Relaxed structures: CaMn2P2

In CaMn2P2, the spins of the Mn atoms were started parallel, alternating in sign from one plane of Mn to the next, or absent. Indices refer to the conventional cell of the ordered crystal (I4/mmm). The atoms, the lattice and the sizes of the moments relaxed in each state.

CaMn2P2 (I4/mmm), spins ferromagnetic, relaxed in PBEsol (VASP):
{"group": "I4/mmm", "cell": {"a": 3.812, "c": 9.885}, "sites": [["Ca", "2a", 0, 0, 0], ["Mn", "4d", 0, 0.5, 0.25], ["P", "4e", 0, 0, 0.3667]]}

CaMn2P2 (I4/mmm), spins alternating (001) planes, relaxed in PBEsol (VASP):
{"group": "I4/mmm", "cell": {"a": 3.823, "c": 9.865}, "sites": [["Ca", "2a", 0, 0, 0], ["Mn", "4d", 0, 0.5, 0.25], ["P", "4e", 0, 0, 0.3645]]}

CaMn2P2 (I4/mmm), spins alternating (100) planes, relaxed in PBEsol (VASP):
{"group": "I4/mmm", "cell": {"a": 3.837, "c": 9.72}, "sites": [["Ca", "2a", 0, 0, 0], ["Mn", "4d", 0, 0.5, 0.25], ["P", "4e", 0, 0, 0.3628]]}

CaMn2P2 (started in I4/mmm), spins alternating (110) planes, relaxed in PBEsol (VASP):
{"group": "Fmmm", "cell": {"a": 5.396, "b": 5.463, "c": 9.735}, "sites": [["Ca", "4a", 0, 0, 0], ["Mn", "8f", 0.25, 0.25, 0.25], ["P", "8i", 0, 0, 0.3642]]}

CaMn2P2 (I4/mmm), no spin, relaxed in PBEsol (VASP):
{"group": "I4/mmm", "cell": {"a": 3.837, "c": 9.72}, "sites": [["Ca", "2a", 0, 0, 0], ["Mn", "4d", 0, 0.5, 0.25], ["P", "4e", 0, 0, 0.3627]]}
